Computed properties of BaLaAu10 (Pmmm)

This crystal was derived from BaLaAg10 (Pmmm; itself made from BaSn5 by substitution) by replacing Ag by Au.

PBEsol: plane-wave DFT (VASP), gave the structure
PET-MAD-S 1.6: machine-learned potential, relaxed for itself

Computing times, on virtual CPUs of a shared server
Method | k-points | One run
PBEsol (VASP) | 7×5×4 | 2.4 min on 12 CPUs
r2SCAN (VASP) | 7×5×4 | 4.6 min on 16 CPUs
PET-MAD-S 1.6 | n/a | under 1 s on 1 CPU
One run is the wall time to compute the 12-atom cell from scratch, at fixed geometry with those k-points, plus any analysis of its bands, orbitals and charges, which differs between methods.

A machine-learned potential finds that this structure, once disturbed, distorts and gains at least 21 meV per atom. The density of states is a broadened average over interpolated bands, and can be 20% or more from the value at the Fermi level itself.

Property | PBEsol | PET-MAD-S 1.6
Formation energy (eV/atom) | −0.324 | −0.409
Volume per atom (Å³) | 21.32 | 21.91
Bulk modulus (GPa) | n/a | 93
Density of states within 0.4 eV of E_F (states/eV per atom) | 0.42 | n/a

It has no band gap in PBEsol, and the states at the Fermi level are mainly Au d and Au s.

At 0 K, PET-MAD-S 1.6 finds a vibration that is very soft or unstable.

data_BaLaAu10
_symmetry_space_group_name_H-M 'Pmmm'
_symmetry_Int_Tables_number 47
_cell_length_a 4.728
_cell_length_b 6.846
_cell_length_c 7.905
_cell_angle_alpha 90
_cell_angle_beta 90
_cell_angle_gamma 90
loop_
_atom_site_label
_atom_site_fract_x
_atom_site_fract_y
_atom_site_fract_z
Au1 0 0.2043 0.3284
Au2 0 0 0
Au3 0.5 0.2115 0.1668
Au4 0.5 0 0.5
Ba1 0.5 0.5 0.5
La1 0 0.5 0